Computed properties of SnHfO3 (Pm-3m)

This crystal was derived from PbTiO3 (Pm-3m) by replacing Ti by Hf, then relaxing it anew from a structure of space group Pmmm, then replacing Pb by Sn.

PBEsol: plane-wave DFT (VASP), gave the structure
SevenNet-0: machine-learned potential, relaxed for itself
PBE: plane-wave DFT (GPAW), relaxed for itself

Computing times, on virtual CPUs of a shared server
Method | k-points | One run
PBEsol (VASP) | 6×6×6 | not given
PBE (GPAW) | 6×6×6 | 47 s on 2 CPUs
MS2 (GPAW) | 6×6×6 | 71 s on 2 CPUs
SevenNet-0 | n/a | under 1 s on 1 CPU
One run is the wall time to compute the 5-atom cell from scratch, at fixed geometry with those k-points, plus any analysis of its bands, orbitals and charges, which differs between methods.

A machine-learned potential finds that this structure, once disturbed, distorts and gains at least 115 meV per atom.

Property | PBEsol | SevenNet-0 | PBE
Band gap (eV) | 1.70 | n/a | 1.79
Formation energy (eV/atom) | −2.526 | −2.465 | n/a
Volume per atom (Å³) | 13.73 | 14.23 | 14.35
Bulk modulus (GPa) | 182 | 171 | 166
Harmonic-mean electron mass (m_e) | 0.239 | n/a | 0.255
Harmonic-mean hole mass (m_e) | 0.37 | n/a | 0.41
Long-wavelength refractive index | 2.75 | n/a | n/a
Shear modulus (GPa) | 87 | 75 | 81
Debye temperature from elasticity (K) | 449 | 419 | 436
Highest TO phonon at Γ (cm⁻¹) | 594 | 539 | n/a

In PBEsol the gap is direct; the valence edge is mainly O p and Sn s; the conduction edge is mainly Sn p.

At 0 K, PBEsol finds it unstable, with imaginary vibration at the zone centre (down to 173i cm⁻¹).

Cubic, Pm-3m (No. 221), with a = 4.094 Å
O 3c (0, 1/2, 1/2)
Hf 1b (1/2, 1/2, 1/2)
Sn 1a (0, 0, 0)

Hf has 6 O at 2.05 Å.